Relaxed structures: YCo3B2

In YCo3B2, a fraction x of the Y atoms was replaced by Lu. Every composition used one cell of 12 atoms with 2 of these sites, and the atoms and the lattice relaxed.

YCo3B2 (P6/mmm), relaxed in LDA (GPAW):
{"group": "P6/mmm", "cell": {"a": 4.907, "c": 2.956}, "sites": [["B", "2c", "1/3", "2/3", 0], ["Co", "3g", 0, 0.5, 0.5], ["Y", "1a", 0, 0, 0]]}

YLuCo6B4 (P6/mmm), relaxed in LDA (GPAW):
{"group": "P6/mmm", "cell": {"a": 4.878, "c": 5.913}, "sites": [["B", "2c", "1/3", "2/3", 0], ["B", "2d", "1/3", "2/3", 0.5], ["Co", "6i", 0, 0.5, 0.2481], ["Lu", "1a", 0, 0, 0], ["Y", "1b", 0, 0, 0.5]]}

LuCo3B2 (P6/mmm), relaxed in PBEsol (VASP):
{"group": "P6/mmm", "cell": {"a": 4.89, "c": 2.98}, "sites": [["B", "2c", "1/3", "2/3", 0], ["Co", "3g", 0, 0.5, 0.5], ["Lu", "1a", 0, 0, 0]]}

LuCo3B2 (P6/mmm), relaxed in LDA (GPAW):
{"group": "P6/mmm", "cell": {"a": 4.851, "c": 2.954}, "sites": [["B", "2c", "1/3", "2/3", 0], ["Co", "3g", 0, 0.5, 0.5], ["Lu", "1a", 0, 0, 0]]}
